Relaxed structures: Si3As3N

Biaxial strain was applied to Si3As3N in the (0001) plane. Positive strain is tensile. Indices refer to the conventional cell of the ordered crystal (P63/m). The atoms and the rest of the lattice relaxed, so that the only stress is the imposed one.

Si3As3N (P63/m), -1.5% biaxial strain in the (0001) plane, relaxed in r2SCAN (our DFT code):
{"group": "P6_3/m", "cell": {"a": 9.116, "c": 3.885}, "sites": [["As", "6h", 0.0387, 0.3103, 0.25], ["N", "2d", "1/3", "2/3", 0.75], ["Si", "6h", 0.1916, 0.4496, 0.75]]}

Si3As3N (P63/m), -1.5% biaxial strain in the (0001) plane, relaxed in PBEsol (VASP):
{"group": "P6_3/m", "cell": {"a": 9.087, "c": 3.897}, "sites": [["As", "6h", 0.0318, 0.3026, 0.25], ["N", "2d", "1/3", "2/3", 0.75], ["Si", "6h", 0.1821, 0.4507, 0.75]]}

Si3As3N (P63/m), +1.5% biaxial strain in the (0001) plane, relaxed in r2SCAN (our DFT code):
{"group": "P6_3/m", "cell": {"a": 9.394, "c": 3.785}, "sites": [["As", "6h", 0.0396, 0.3124, 0.25], ["N", "2d", "1/3", "2/3", 0.75], ["Si", "6h", 0.1988, 0.453, 0.75]]}

Si3As3N (P63/m), +1.5% biaxial strain in the (0001) plane, relaxed in PBEsol (VASP):
{"group": "P6_3/m", "cell": {"a": 9.364, "c": 3.788}, "sites": [["As", "6h", 0.0354, 0.3053, 0.25], ["N", "2d", "1/3", "2/3", 0.75], ["Si", "6h", 0.1935, 0.4532, 0.75]]}

Si3As3N (P63/m), +3% biaxial strain in the (0001) plane, relaxed in r2SCAN (our DFT code):
{"group": "P6_3/m", "cell": {"a": 9.533, "c": 3.748}, "sites": [["As", "6h", 0.0405, 0.3136, 0.25], ["N", "2d", "1/3", "2/3", 0.75], ["Si", "6h", 0.2018, 0.4546, 0.75]]}

Si3As3N (P63/m), +3% biaxial strain in the (0001) plane, relaxed in PBEsol (VASP):
{"group": "P6_3/m", "cell": {"a": 9.502, "c": 3.747}, "sites": [["As", "6h", 0.0373, 0.3067, 0.25], ["N", "2d", "1/3", "2/3", 0.75], ["Si", "6h", 0.1982, 0.4545, 0.75]]}

Si3As3N (P63/m), +3% biaxial strain in the (0001) plane, other dimensions held, relaxed in r2SCAN (our DFT code):
{"group": "P6_3/m", "cell": {"a": 9.533, "c": 3.83}, "sites": [["As", "6h", 0.0424, 0.3141, 0.25], ["N", "2d", "1/3", "2/3", 0.75], ["Si", "6h", 0.2022, 0.454, 0.75]]}

Si3As3N (P63/m), +3% biaxial strain in the (0001) plane, other dimensions held, relaxed in PBEsol (VASP):
{"group": "P6_3/m", "cell": {"a": 9.502, "c": 3.838}, "sites": [["As", "6h", 0.0399, 0.3077, 0.25], ["N", "2d", "1/3", "2/3", 0.75], ["Si", "6h", 0.199, 0.4537, 0.75]]}
